Relaxed structures: BiInSe3

Biaxial strain was applied to a sheet of BiInSe3 in its plane. Positive strain is tensile. Only the atoms relaxed in the strained cells.

A sheet of BiInSe3, relaxed in PBE:
5
Lattice="4.1008 0 0 -2.0504 3.5514 0 0 0 19.6699" pbc="T T F"
Se 0 2.368 6.477
Bi 2.05 1.184 8.076
Se 0 0 10.071
In 0 2.368 11.889
Se 2.05 1.184 13.192

A sheet of BiInSe3, -1.6% biaxial strain in its plane, relaxed in PBE:
5
Lattice="4.0353 0 0 -2.0176 3.4946 0 0 0 19.6699" pbc="T T F"
Se 0 2.33 6.419
Bi 2.018 1.165 8.053
Se 0 0 10.078
In 0 2.33 11.91
Se 2.018 1.165 13.245

A sheet of BiInSe3, -0.8% biaxial strain in its plane, relaxed in PBE:
5
Lattice="4.0681 0 0 -2.034 3.5231 0 0 0 19.6699" pbc="T T F"
Se 0 2.349 6.448
Bi 2.034 1.174 8.064
Se 0 0 10.075
In 0 2.349 11.899
Se 2.034 1.174 13.219

A sheet of BiInSe3, +0.8% biaxial strain in its plane, relaxed in PBE:
5
Lattice="4.1337 0 0 -2.0668 3.5799 0 0 0 19.6699" pbc="T T F"
Se 0 2.387 6.507
Bi 2.067 1.193 8.088
Se 0 0 10.068
In 0 2.387 11.878
Se 2.067 1.193 13.165

A sheet of BiInSe3, +1.6% biaxial strain in its plane, relaxed in PBE:
5
Lattice="4.1665 0 0 -2.0832 3.6083 0 0 0 19.6699" pbc="T T F"
Se 0 2.406 6.536
Bi 2.083 1.203 8.099
Se 0 0 10.064
In 0 2.406 11.867
Se 2.083 1.203 13.139
